Relaxed structures: ScTiN2

Films of ScTiN2 with (010) faces were cut to different thicknesses. Each has the bulk's composition, and bare surfaces. The in-plane lattice was held at the bulk's, and all atoms relaxed.

The (010) surface of ScTiN2 (Pmmn), 4.4 Å film, relaxed in PBE (VASP):
8
Lattice="6.1977 0 0 0 3.0805 0 0 0 15.1888" pbc="T T F"
N 3.183 0 6.5
N 6.135 0 6.506
Sc 1.568 1.54 6.498
Ti 4.64 1.54 6.666
Ti 0.008 0 8.523
Sc 3.08 0 8.691
N 1.465 1.54 8.688
N 4.711 1.54 8.683

The (010) surface of ScTiN2 (Pmmn), 6.6 Å film, relaxed in PBE (VASP):
12
Lattice="6.1977 0 0 0 3.0805 0 0 0 17.3775" pbc="T T F"
N 3.189 0 6.46
N 6.132 0 6.499
Sc 1.547 1.54 6.504
Ti 4.669 1.54 6.685
Sc 3.07 0 8.689
Ti 6.194 0 8.689
N 1.483 1.54 8.689
N 4.686 1.54 8.689
Ti 4.669 1.54 10.692
N 3.189 0 10.918
N 6.132 0 10.879
Sc 1.547 1.54 10.873

The (010) surface of ScTiN2 (Pmmn), 8.8 Å film, relaxed in PBE (VASP):
16
Lattice="6.1977 0 0 0 3.0805 0 0 0 19.5662" pbc="T T F"
N 3.191 0 6.478
N 6.126 0 6.522
Sc 1.542 1.54 6.508
Ti 4.671 1.54 6.697
N 1.487 1.54 8.636
Sc 3.087 0 8.707
Ti 6.177 0 8.744
N 4.681 1.54 8.667
Ti 4.669 1.54 10.822
N 3.161 0 10.93
N 6.165 0 10.9
Sc 1.561 1.54 10.859
Ti 6.175 0 12.87
N 4.72 1.54 13.044
Sc 3.106 0 13.058
N 1.457 1.54 13.088
